Relaxed structures: SrAg2SnS3Se

One point defect at a time was put into SrAg2SnS3Se: Ag vacancy (site 1 of 2); Ag vacancy (site 2 of 2); S interstitial. The perfect cell has 32 atoms. Its lattice was held, and the atoms relaxed.

SrAg2SnS3Se (P1), relaxed in r2SCAN+D3(BJ)-ATM:
32
Lattice="7.7831 -6.1347 0.1041 -0.2704 0.2461 10.0274 -8.5673 -3.2274 -5.0642" pbc="T T T"
Sn -5.737 -3.629 -2.582
S -8.133 -3.492 -2.614
S -5.037 -5.923 -2.48
Sr -1.834 -6.661 -2.447
Se -4.934 -2.466 -0.491
Se 1.364 -2.447 -0.44
Ag -4.792 -6.137 0.001
Ag -2.841 -3.878 -0.015
Ag 3.456 -3.86 0.037
Ag 1.505 -6.118 0.052
S -1.073 -5.496 0.538
S 5.224 -5.478 0.589
Sn -1.981 -6.573 2.484
Sn 4.316 -6.554 2.535
S -4.377 -6.436 2.451
S 1.92 -6.418 2.503
Sr -5.861 -3.471 2.515
S -2.767 -2.714 2.533
S -1.28 -8.868 2.586
Sr 0.436 -3.452 2.566
Se -1.177 -5.41 4.574
Se 5.12 -5.391 4.626
Ag -2.522 -2.928 5.014
Ag -0.571 -0.669 4.998
Ag -1.036 -9.081 5.066
Ag 0.915 -6.822 5.051
S -5.1 -2.306 5.499
S 1.197 -2.287 5.551
Sn 0.29 -3.364 7.497
S -2.106 -3.227 7.464
Sr 4.192 -6.397 7.632
S 0.99 -5.659 7.599

A neutral Ag vacancy (site 1 of 2) in SrAg2SnS3Se (P1), 32-atom cell, relaxed in r2SCAN:
31
Lattice="7.8217 -6.1661 0.0699 -0.2963 0.2727 10.0674 -8.6331 -3.3019 -5.0707" pbc="T T T"
S -5.069 -6.069 -2.582
Sn -5.735 -3.775 -2.602
S -8.152 -3.621 -2.641
Sr -1.94 -6.703 -2.42
S 1.21 -5.947 -2.427
Se -4.945 -2.515 -0.54
Se 1.346 -2.459 -0.508
Ag 1.528 -6.137 0.03
Ag -2.745 -3.759 -0.005
Ag 3.597 -3.725 0.029
Ag -0.001 -0.034 0.001
S -1.123 -5.529 0.58
S 5.267 -5.523 0.625
Sr -5.878 -3.609 2.432
Sn -2.124 -6.608 2.501
S -4.511 -6.517 2.535
S 1.923 -6.499 2.457
S -1.398 -8.916 2.613
Sn 4.333 -6.59 2.571
Sr 0.518 -3.518 2.609
S -2.81 -2.746 2.561
Se -1.203 -5.472 4.593
Se 5.146 -5.398 4.646
Ag -2.587 -2.997 5.032
Ag -0.659 -0.722 5.033
Ag 0.826 -6.958 5.053
S -5.174 -2.332 5.519
S 1.17 -2.264 5.527
Sn 0.254 -3.357 7.458
S -2.163 -3.251 7.478
Sr 4.118 -6.351 7.606

A neutral Ag vacancy (site 1 of 2) in SrAg2SnS3Se (P1), 32-atom cell, relaxed in PBEsol:
31
Lattice="7.7038 -6.0679 0.1034 -0.2779 0.2296 9.9006 -8.5279 -3.2524 -4.9867" pbc="T T T"
S -8.087 -3.568 -2.585
Sn -5.663 -3.738 -2.543
Sr -1.91 -6.625 -2.364
S 1.195 -5.894 -2.38
Se -4.883 -2.458 -0.484
Se 1.317 -2.409 -0.459
Ag -2.675 -3.667 -0.004
Ag 3.524 -3.697 0.046
Ag 0.005 -0.013 0.001
Ag 1.499 -6.025 0.053
S -1.095 -5.448 0.547
S 5.205 -5.438 0.617
Sr -5.816 -3.569 2.433
Sn -2.117 -6.53 2.465
S 1.849 -6.413 2.456
S -2.763 -2.762 2.514
S 3.514 -2.79 2.463
S -1.374 -8.841 2.593
Sn 4.265 -6.499 2.57
Sr 0.486 -3.478 2.574
Se -1.192 -5.395 4.564
Se 5.079 -5.299 4.645
Ag -0.636 -0.726 4.948
Ag 0.821 -6.874 4.993
Ag -2.549 -2.956 4.955
S -5.085 -2.337 5.4
S 1.191 -2.232 5.404
Sn 0.259 -3.342 7.324
S -2.165 -3.241 7.372
Sr 4.073 -6.307 7.538
S 4.017 -3.208 7.504

A neutral Ag vacancy (site 1 of 2) in SrAg2SnS3Se (P1), 32-atom cell, relaxed in r2SCAN+D3(BJ)-ATM:
31
Lattice="7.7831 -6.1347 0.1041 -0.2704 0.2461 10.0274 -8.5673 -3.2274 -5.0642" pbc="T T T"
S -5.016 -6.001 -2.556
Sn -5.685 -3.714 -2.587
S -8.097 -3.54 -2.63
Sr -1.901 -6.638 -2.399
S 1.217 -5.907 -2.418
Se -4.907 -2.458 -0.526
Se 1.332 -2.442 -0.484
Ag 1.527 -6.1 0.047
Ag -2.671 -3.662 -0.005
Ag 3.592 -3.688 0.046
Ag -0.005 -0.037 0
S -1.079 -5.472 0.573
S 5.248 -5.498 0.637
Sr -5.825 -3.557 2.426
Sn -2.079 -6.544 2.491
S 1.919 -6.457 2.485
S -2.767 -2.729 2.54
S -1.336 -8.843 2.61
Sn 4.325 -6.548 2.592
Sr 0.522 -3.496 2.608
Se -1.177 -5.422 4.593
Se 5.125 -5.363 4.668
Ag -2.551 -2.983 5.012
Ag -0.628 -0.708 5.013
Ag 0.871 -6.887 5.053
S -5.105 -2.315 5.486
S 1.2 -2.261 5.502
Sn 0.287 -3.348 7.43
S -2.127 -3.23 7.461
Sr 4.131 -6.337 7.605
S 4.106 -3.221 7.583

A neutral Ag vacancy (site 2 of 2) in SrAg2SnS3Se (P1), 32-atom cell, relaxed in r2SCAN:
31
Lattice="7.8217 -6.1661 0.0699 -0.2963 0.2727 10.0674 -8.6331 -3.3019 -5.0707" pbc="T T T"
S -8.221 -3.52 -2.656
Sn -5.825 -3.676 -2.597
S -5.16 -5.995 -2.521
Sr -1.806 -6.769 -2.413
Se -4.935 -2.506 -0.529
Se 1.404 -2.471 -0.514
Ag 1.54 -6.106 0.034
Ag -2.94 -4.008 -0.012
Ag 3.49 -3.857 0.038
S -1.119 -5.526 0.569
S 5.243 -5.472 0.637
Sr -5.986 -3.482 2.426
Sn -2.014 -6.666 2.503
S -4.424 -6.569 2.495
S 1.914 -6.426 2.475
S -1.312 -8.961 2.62
Sn 4.33 -6.538 2.608
Sr 0.355 -3.367 2.618
S -2.852 -2.704 2.573
Se -1.2 -5.452 4.582
Se 5.204 -5.381 4.662
Ag -2.649 -3.067 5.031
Ag -1.05 -9.15 5.06
Ag 0.897 -6.852 5.055
Ag 3.602 -3.228 5.062
S -5.169 -2.311 5.535
S 1.234 -2.243 5.514
Sn 0.308 -3.341 7.421
S -2.109 -3.267 7.459
Sr 4.261 -6.455 7.592
S 0.986 -5.662 7.632

A neutral Ag vacancy (site 2 of 2) in SrAg2SnS3Se (P1), 32-atom cell, relaxed in PBEsol:
31
Lattice="7.7038 -6.0679 0.1034 -0.2779 0.2296 9.9006 -8.5279 -3.2524 -4.9867" pbc="T T T"
S -8.174 -3.48 -2.601
Sn -5.774 -3.63 -2.549
Sr -1.801 -6.662 -2.354
Se -4.878 -2.457 -0.479
Se 1.382 -2.411 -0.458
Ag -2.916 -3.975 -0.009
Ag 1.504 -6 0.058
Ag 3.445 -3.796 0.054
S -1.093 -5.452 0.545
S 5.187 -5.383 0.62
Sr -5.889 -3.462 2.424
Sn -1.992 -6.606 2.477
S 1.85 -6.333 2.469
S -2.8 -2.722 2.528
S 3.43 -2.701 2.513
S -1.297 -8.907 2.596
Sn 4.274 -6.448 2.601
Sr 0.357 -3.355 2.586
Se -1.185 -5.379 4.557
Se 5.158 -5.286 4.654
Ag -1.048 -9.037 5.008
Ag 0.882 -6.78 4.99
Ag 3.583 -3.158 4.995
Ag -2.628 -3.05 4.956
S -5.086 -2.308 5.415
S 1.252 -2.197 5.398
Sn 0.309 -3.314 7.295
S -2.114 -3.25 7.354
Sr 4.18 -6.384 7.52
S 0.989 -5.641 7.517
S 4.119 -3.245 7.472

A neutral Ag vacancy (site 2 of 2) in SrAg2SnS3Se (P1), 32-atom cell, relaxed in r2SCAN+D3(BJ)-ATM:
31
Lattice="7.7831 -6.1347 0.1041 -0.2704 0.2461 10.0274 -8.5673 -3.2274 -5.0642" pbc="T T T"
Sn -5.774 -3.611 -2.588
S -8.164 -3.453 -2.646
S -5.084 -5.918 -2.516
Sr -1.786 -6.691 -2.391
Se -4.899 -2.442 -0.519
Se 1.387 -2.449 -0.49
Ag -2.871 -3.913 -0.01
Ag 1.547 -6.062 0.051
Ag 3.488 -3.817 0.055
S -1.069 -5.466 0.567
S 5.228 -5.449 0.648
Sr -5.917 -3.444 2.418
Sn -1.965 -6.6 2.497
S -4.369 -6.478 2.498
S 1.919 -6.376 2.502
S -2.812 -2.7 2.546
S -1.261 -8.889 2.616
Sn 4.331 -6.506 2.626
Sr 0.38 -3.355 2.611
Se -1.167 -5.399 4.585
Se 5.209 -5.373 4.683
Ag -2.621 -3.064 5.01
Ag -1 -9.073 5.059
Ag 0.949 -6.773 5.057
Ag 3.577 -3.253 5.058
S -5.098 -2.284 5.499
S 1.235 -2.228 5.49
Sn 0.325 -3.326 7.398
S -2.087 -3.249 7.449
Sr 4.262 -6.421 7.597
S 1.018 -5.639 7.602

A neutral S interstitial in SrAg2SnS3Se (P1), 32-atom cell, relaxed in r2SCAN:
33
Lattice="7.8217 -6.1661 0.0699 -0.2963 0.2727 10.0674 -8.6331 -3.3019 -5.0707" pbc="T T T"
Sr -1.816 -6.805 -2.567
Sn -5.693 -3.592 -2.564
S -4.968 -5.897 -2.499
S -8.075 -3.416 -2.53
Se -4.818 -2.545 -0.446
Se 1.394 -2.487 -0.437
Ag -2.705 -4.21 -0.335
Ag 3.47 -3.901 -0.065
Ag 1.491 -6.295 -0.05
Ag -4.834 -6.12 -0.004
Ag -0.055 -0.078 0.133
S -1.126 -6.085 0.278
S 5.18 -5.469 0.658
S -1.532 -2.631 1.296
Sn -2.018 -6.693 2.404
S -4.418 -6.482 2.439
S 1.752 -6.401 2.469
Sr -6.144 -3.454 2.473
Sn 4.128 -6.391 2.6
S -3.087 -2.612 2.656
Sr 0.779 -3.5 2.801
Se -1.238 -5.412 4.446
Se 5.093 -5.379 4.666
Ag -2.533 -2.932 5.031
Ag -0.624 -0.638 4.961
Ag 0.767 -6.915 5.091
S -5.154 -2.269 5.501
S 1.187 -2.2 5.602
S -2.072 -3.28 7.399
S 1.042 -5.66 7.537
Sn 0.318 -3.377 7.531
Sr 4.188 -6.401 7.669
S 7.217 -5.714 7.801

A neutral S interstitial in SrAg2SnS3Se (P1), 32-atom cell, relaxed in PBEsol:
33
Lattice="7.7038 -6.0679 0.1034 -0.2779 0.2296 9.9006 -8.5279 -3.2524 -4.9867" pbc="T T T"
Sr -1.82 -6.716 -2.509
S -4.898 -5.873 -2.475
Sn -5.603 -3.557 -2.525
S -7.99 -3.383 -2.46
Se -4.723 -2.541 -0.384
Se 1.334 -2.438 -0.364
Ag -2.618 -4.159 -0.332
Ag 3.387 -3.864 -0.061
Ag 1.487 -6.226 -0.016
Ag -4.776 -5.993 -0.002
Ag -0.061 -0.049 0.154
S -1.092 -6.005 0.284
S 5.102 -5.394 0.637
S -1.436 -2.551 1.201
Sn -2.018 -6.614 2.401
S -4.428 -6.412 2.421
S 1.662 -6.348 2.473
Sr -6.05 -3.441 2.479
Sn 4.046 -6.301 2.595
S -3.005 -2.61 2.569
Sr 0.761 -3.473 2.784
Se -1.26 -5.313 4.439
Se 5.039 -5.274 4.656
Ag -2.519 -2.834 4.932
Ag -0.597 -0.633 4.898
Ag 0.722 -6.832 5.027
S -5.073 -2.25 5.362
S 1.202 -2.169 5.507
S -2.079 -3.267 7.259
S 1.025 -5.67 7.444
Sn 0.315 -3.374 7.418
Sr 4.137 -6.356 7.597
S 7.123 -5.689 7.719

A neutral S interstitial in SrAg2SnS3Se (P1), 32-atom cell, relaxed in r2SCAN+D3(BJ)-ATM:
33
Lattice="7.7831 -6.1347 0.1041 -0.2704 0.2461 10.0274 -8.5673 -3.2274 -5.0642" pbc="T T T"
Sn -5.64 -3.535 -2.56
Sr -1.784 -6.73 -2.55
S -4.905 -5.831 -2.507
S -8.016 -3.351 -2.513
Se -4.774 -2.503 -0.436
Se 1.382 -2.464 -0.412
Ag -2.682 -4.184 -0.334
Ag 1.524 -6.243 -0.035
Ag -4.807 -6.068 -0.003
Ag 3.475 -3.851 -0.041
Ag -0.057 -0.082 0.137
S -1.075 -6.025 0.285
S 5.166 -5.444 0.67
S -1.493 -2.598 1.267
Sn -1.97 -6.619 2.407
S -4.365 -6.398 2.447
S 1.749 -6.362 2.489
Sr -6.065 -3.415 2.467
Sn 4.12 -6.355 2.614
S -3.041 -2.596 2.636
Sr 0.782 -3.478 2.794
Se -1.212 -5.353 4.457
Se 5.067 -5.346 4.684
Ag -2.486 -2.888 5.01
Ag -0.59 -0.599 4.967
Ag 0.801 -6.856 5.081
S -5.087 -2.247 5.462
S 1.204 -2.198 5.58
S -2.041 -3.249 7.378
S 1.074 -5.641 7.513
Sn 0.342 -3.367 7.511
Sr 4.199 -6.378 7.67
S 7.206 -5.71 7.794
